Relaxed structures: SnGeS3Se

In SnGeS3Se, one S atom in 18 (site 1 of 3) was replaced by Cl, As or Br. All runs used one cell of 36 atoms, in which the atoms and the lattice relaxed.

Cl substituting for S (site 1 of 3) in SnGeS3Se (P1), 1 in 18, spin-polarized, relaxed in r2SCAN:
36
Lattice="0.5128 2.9439 -9.9623 8.808 -3.0803 -5.1272 -8.1699 -5.8673 -4.8604" pbc="T T T"
Ge 1.393 -5.276 -18.12
S 3.552 -3.788 -14.896
S 5.813 -1.302 -13.713
S -0.036 -3.84 -13.616
Ge 4.006 -2.452 -13.176
Ge -1.678 -5.257 -13.051
Se 2.057 -6.529 -12.739
Se -3.438 -3.748 -12.6
Se 2.349 -0.862 -12.578
Sn 0.281 -8.135 -11.856
Sn 5.869 0.401 -11.924
Sn 0.343 -2.252 -11.821
S 4.216 -3.76 -11.382
S -7.146 -3.61 -11.289
S -1.405 -0.653 -11.27
S -1.439 -6.535 -11.242
S 0.555 -3.658 -9.852
S 0.49 2.343 -9.898
S 6.325 -0.855 -9.834
S 2.592 -6.893 -8.699
S -3.13 -3.766 -8.572
S 2.596 -1.015 -8.624
Ge -4.977 -4.875 -8.119
Ge 0.883 -2.341 -8.092
Se 4.832 -3.853 -7.623
Se -0.882 -6.815 -7.535
Se -0.809 -0.797 -7.536
Sn 2.885 -5.311 -6.891
Sn 2.805 0.691 -6.918
Sn -2.772 -2.194 -6.748
S 1.135 -3.707 -6.357
Cl -4.738 -6.069 -6.284
S -2.497 -3.599 -4.795
S 3.001 -0.56 -4.827
S -0.572 -0.864 -3.618
Ge -2.222 -2.247 -3.05

Cl substituting for S (site 1 of 3) in SnGeS3Se (P1), 1 in 18, spin-polarized, relaxed in PBEsol:
36
Lattice="0.4867 2.8381 -9.8066 8.6718 -3.0677 -5.06 -8.0578 -5.8053 -4.8441" pbc="T T T"
Ge 1.284 -5.306 -17.897
S 3.465 -3.914 -14.7
S 5.811 -1.46 -13.572
S -0.01 -3.845 -13.497
Ge 3.964 -2.54 -13.021
Ge -1.709 -5.2 -12.932
Se 2.019 -6.445 -12.6
Se -3.429 -3.655 -12.432
Se 2.375 -0.871 -12.429
Sn 5.641 0.327 -11.851
Sn 0.23 -8.063 -11.757
Sn 0.363 -2.279 -11.673
S 4.119 -3.809 -11.191
S -1.49 -6.479 -11.112
S -7.139 -3.644 -11.118
S -1.376 -0.693 -11.056
S 0.571 -3.714 -9.726
S 6.117 -0.872 -9.717
S 0.415 2.207 -9.741
S 2.54 -6.859 -8.652
S -3.04 -3.787 -8.501
S 2.617 -1.068 -8.504
Ge -4.909 -4.854 -8.021
Ge 0.872 -2.362 -7.98
Se 4.737 -3.797 -7.576
Se -0.946 -6.695 -7.504
Se -0.798 -0.775 -7.478
Sn 2.828 -5.298 -6.826
Sn 2.742 0.649 -6.795
Sn -2.72 -2.22 -6.667
S 1.07 -3.726 -6.233
Cl -4.66 -6.021 -6.149
S -2.418 -3.637 -4.729
S 2.948 -0.634 -4.716
S -0.547 -0.835 -3.636
Ge -2.182 -2.223 -3.025

As substituting for S (site 1 of 3) in SnGeS3Se (P1), 1 in 18, spin-polarized, relaxed in r2SCAN:
36
Lattice="0.4636 2.9244 -9.9586 8.8355 -2.9358 -5.0441 -8.3035 -5.7358 -4.8807" pbc="T T T"
Ge 1.271 -5.038 -18.037
As -4.473 -3.615 -16.023
S 3.551 -3.534 -14.823
S -0.099 -3.696 -13.591
S 5.668 -0.921 -13.625
Ge 3.927 -2.183 -13.095
Ge -1.776 -5.065 -13.041
Se 2.101 -6.432 -12.614
Se -3.546 -3.561 -12.577
Se 2.185 -0.655 -12.574
Sn 0.211 -7.901 -11.791
Sn 0.234 -2.114 -11.787
Sn 5.909 0.692 -11.811
Sn -5.481 -4.999 -11.746
S 4.15 -3.514 -11.327
S -1.575 -0.578 -11.273
S -1.562 -6.342 -11.238
S -7.269 -3.439 -11.241
S 6.35 -0.724 -9.868
S 0.404 2.293 -9.859
S 0.474 -3.523 -9.832
S 2.493 -0.863 -8.663
S 2.521 -6.655 -8.648
S -3.251 -3.757 -8.559
Ge 0.791 -2.181 -8.089
Ge -4.99 -5.05 -7.986
Se 4.786 -3.613 -7.587
Se -0.931 -6.486 -7.516
Se -0.946 -0.683 -7.541
Sn 2.851 -5.073 -6.839
Sn -2.893 -2.135 -6.801
S 1.061 -3.513 -6.329
S 3.061 -0.639 -4.894
S -2.64 -3.532 -4.831
S -0.613 -0.872 -3.636
Ge -2.321 -2.184 -3.082

As substituting for S (site 1 of 3) in SnGeS3Se (P1), 1 in 18, spin-polarized, relaxed in PBEsol:
36
Lattice="0.2774 2.7995 -9.7471 8.7351 -2.8529 -4.7889 -8.3975 -5.5768 -4.962" pbc="T T T"
Ge 0.917 -4.921 -17.669
As -4.945 -3.762 -15.759
S 3.249 -3.531 -14.446
S -0.294 -3.611 -13.404
S 5.505 -0.975 -13.319
Ge -2.023 -4.93 -12.874
Ge 3.702 -2.136 -12.766
Se -3.817 -3.396 -12.578
Se 1.861 -6.185 -12.369
Se 1.985 -0.535 -12.293
Sn -0.04 -7.658 -11.583
Sn -5.696 -4.863 -11.636
Sn 0.027 -2.065 -11.559
Sn 5.674 0.637 -11.488
S -7.526 -3.365 -11.093
S -1.85 -6.145 -11.016
S 3.886 -3.432 -10.962
S -1.824 -0.595 -10.997
S 0.309 -3.513 -9.636
S 6.242 -0.797 -9.586
S 0.239 2.133 -9.649
S 2.405 -6.481 -8.506
S -3.388 -3.748 -8.457
S 2.367 -0.86 -8.5
Ge -5.186 -4.977 -7.875
Ge 0.631 -2.136 -7.914
Se -1.1 -6.204 -7.464
Se 4.635 -3.423 -7.38
Se -1.105 -0.605 -7.448
Sn 2.723 -4.93 -6.665
Sn -3.032 -2.099 -6.72
S 0.89 -3.434 -6.123
S -2.71 -3.51 -4.772
S 2.992 -0.7 -4.74
S -0.635 -0.857 -3.622
Ge -2.381 -2.12 -3.055

Br substituting for S (site 1 of 3) in SnGeS3Se (P1), 1 in 18, spin-polarized, relaxed in r2SCAN:
36
Lattice="0.5671 2.9283 -9.9757 8.8296 -3.1256 -5.1991 -8.1209 -5.9048 -4.8402" pbc="T T T"
Ge 1.497 -5.358 -18.184
S 3.626 -3.87 -14.962
S 5.912 -1.412 -13.791
S 0.034 -3.89 -13.658
Ge 4.092 -2.533 -13.246
Ge -1.612 -5.303 -13.099
Se 2.133 -6.611 -12.811
Se -3.355 -3.798 -12.557
Se 2.446 -0.932 -12.635
Sn 5.915 0.36 -12.053
Sn 0.343 -8.202 -11.918
Sn 0.429 -2.302 -11.865
S 4.298 -3.843 -11.452
S -1.368 -6.598 -11.301
S -7.068 -3.663 -11.291
S -1.296 -0.684 -11.291
S 0.634 -3.701 -9.89
S 6.313 -0.846 -9.911
S 0.498 2.348 -9.909
S 2.643 -6.96 -8.751
S -3.079 -3.809 -8.571
S 2.65 -1.039 -8.645
Ge -4.924 -4.92 -8.112
Ge 0.944 -2.383 -8.126
Se 4.881 -3.923 -7.69
Se -0.817 -6.877 -7.568
Se -0.749 -0.843 -7.566
Sn 2.935 -5.376 -6.944
Sn 2.83 0.667 -6.934
Sn -2.714 -2.227 -6.755
S 1.198 -3.758 -6.399
Br -4.678 -6.166 -6.115
S -2.43 -3.617 -4.793
S 3.013 -0.577 -4.835
S -0.557 -0.851 -3.625
Ge -2.185 -2.257 -3.052

Br substituting for S (site 1 of 3) in SnGeS3Se (P1), 1 in 18, spin-polarized, relaxed in PBEsol:
36
Lattice="0.5263 2.8332 -9.8215 8.6925 -3.0975 -5.112 -8.0285 -5.8319 -4.8283" pbc="T T T"
Ge 1.365 -5.356 -17.948
S 3.522 -3.957 -14.75
S 5.878 -1.517 -13.626
S 0.038 -3.881 -13.531
Ge 4.025 -2.583 -13.071
Ge -1.66 -5.236 -12.969
Se 2.069 -6.498 -12.668
Se 2.439 -0.913 -12.473
Se -3.369 -3.697 -12.402
Sn 5.687 0.312 -11.939
Sn 0.277 -8.106 -11.802
Sn 0.421 -2.311 -11.71
S -1.439 -6.522 -11.155
S 4.178 -3.86 -11.245
S -7.08 -3.676 -11.123
S -1.305 -0.714 -11.083
S 0.624 -3.741 -9.759
S 6.114 -0.865 -9.778
S 0.424 2.217 -9.757
S 2.578 -6.901 -8.691
S -3.011 -3.814 -8.505
S 2.654 -1.081 -8.526
Ge -4.876 -4.887 -8.018
Ge 0.913 -2.389 -8.011
Se 4.776 -3.843 -7.624
Se -0.893 -6.737 -7.521
Se -0.759 -0.803 -7.507
Sn 2.865 -5.338 -6.864
Sn 2.762 0.627 -6.809
Sn -2.683 -2.236 -6.679
S 1.116 -3.756 -6.267
Br -4.625 -6.094 -5.979
S -2.366 -3.643 -4.734
S 2.966 -0.65 -4.724
S -0.534 -0.827 -3.64
Ge -2.156 -2.229 -3.029
